Relaxed structures: ZrTi3O8

The amount of Ta in ZrTi3O8 was varied, by putting it in place of one Ti atom (site 2 of 2) in cells of 48 and 24 atoms. In each cell the atoms and the lattice relaxed.

Ta substituting for Ti (site 2 of 2) in ZrTi3O8 (C222), 16.7% Ta, spin-polarized, relaxed in PBE:
{"group": "C222", "cell": {"a": 5.505, "b": 9.988, "c": 11.028}, "sites": [["O", "4g", 0, 0.2954, 0], ["O", "4h", 0, 0.2917, 0.5], ["O", "8l", 0.002, 0.2122, 0.2496], ["O", "8l", 0.2418, 0.4506, 0.6195], ["O", "8l", 0.2452, 0.4525, 0.1221], ["Ta", "2b", 0, 0.5, 0], ["Ti", "2c", 0, 0.5, 0.5], ["Ti", "4k", 0.25, 0.25, 0.1296], ["Ti", "4k", 0.25, 0.25, 0.619], ["Zr", "4i", 0, 0, 0.2561]]}
